Relaxed structures: Ba2AgCd4Al3

In Ba2AgCd4Al3, every Ag atom was replaced by Mg or Cu. Each began in the structure of Ba2AgCd4Al3, and the atoms and the lattice relaxed within its symmetry.

Ba2AgCd4Al3 (P-4m2), relaxed in optPBE-vdW (VASP):
{"group": "P-4m2", "cell": {"a": 4.898, "c": 11.216}, "sites": [["Ag", "1a", 0, 0, 0], ["Al", "1b", 0.5, 0.5, 0], ["Al", "2g", 0, 0.5, 0.6308], ["Ba", "2g", 0, 0.5, 0.2471], ["Cd", "1c", 0.5, 0.5, 0.5], ["Cd", "1d", 0, 0, 0.5], ["Cd", "2g", 0, 0.5, 0.8745]]}

Ba2MgCd4Al3 (P-4m2), relaxed in PBEsol (our DFT code):
{"group": "P-4m2", "cell": {"a": 4.65, "c": 11.846}, "sites": [["Al", "1b", 0.5, 0.5, 0], ["Al", "2g", 0, 0.5, 0.6302], ["Ba", "2g", 0, 0.5, 0.2566], ["Cd", "1c", 0.5, 0.5, 0.5], ["Cd", "1d", 0, 0, 0.5], ["Cd", "2g", 0, 0.5, 0.8626], ["Mg", "1a", 0, 0, 0]]}

Ba2MgCd4Al3 (P-4m2), relaxed in optPBE-vdW (VASP):
{"group": "P-4m2", "cell": {"a": 4.754, "c": 12.058}, "sites": [["Al", "1b", 0.5, 0.5, 0], ["Al", "2g", 0, 0.5, 0.6307], ["Ba", "2g", 0, 0.5, 0.2568], ["Cd", "1c", 0.5, 0.5, 0.5], ["Cd", "1d", 0, 0, 0.5], ["Cd", "2g", 0, 0.5, 0.8638], ["Mg", "1a", 0, 0, 0]]}

Ba2CuCd4Al3 (P-4m2), unstable to distortion according to a learned potential, relaxed in PBEsol (our DFT code):
{"group": "P-4m2", "cell": {"a": 4.726, "c": 10.918}, "sites": [["Al", "1b", 0.5, 0.5, 0], ["Al", "2g", 0, 0.5, 0.6354], ["Ba", "2g", 0, 0.5, 0.2414], ["Cd", "1c", 0.5, 0.5, 0.5], ["Cd", "1d", 0, 0, 0.5], ["Cd", "2g", 0, 0.5, 0.8836], ["Cu", "1a", 0, 0, 0]]}

Ba2CuCd4Al3 (P-4m2), unstable to distortion according to a learned potential, relaxed in optPBE-vdW (VASP):
{"group": "P-4m2", "cell": {"a": 4.849, "c": 11.123}, "sites": [["Al", "1b", 0.5, 0.5, 0], ["Al", "2g", 0, 0.5, 0.6348], ["Ba", "2g", 0, 0.5, 0.2426], ["Cd", "1c", 0.5, 0.5, 0.5], ["Cd", "1d", 0, 0, 0.5], ["Cd", "2g", 0, 0.5, 0.8828], ["Cu", "1a", 0, 0, 0]]}
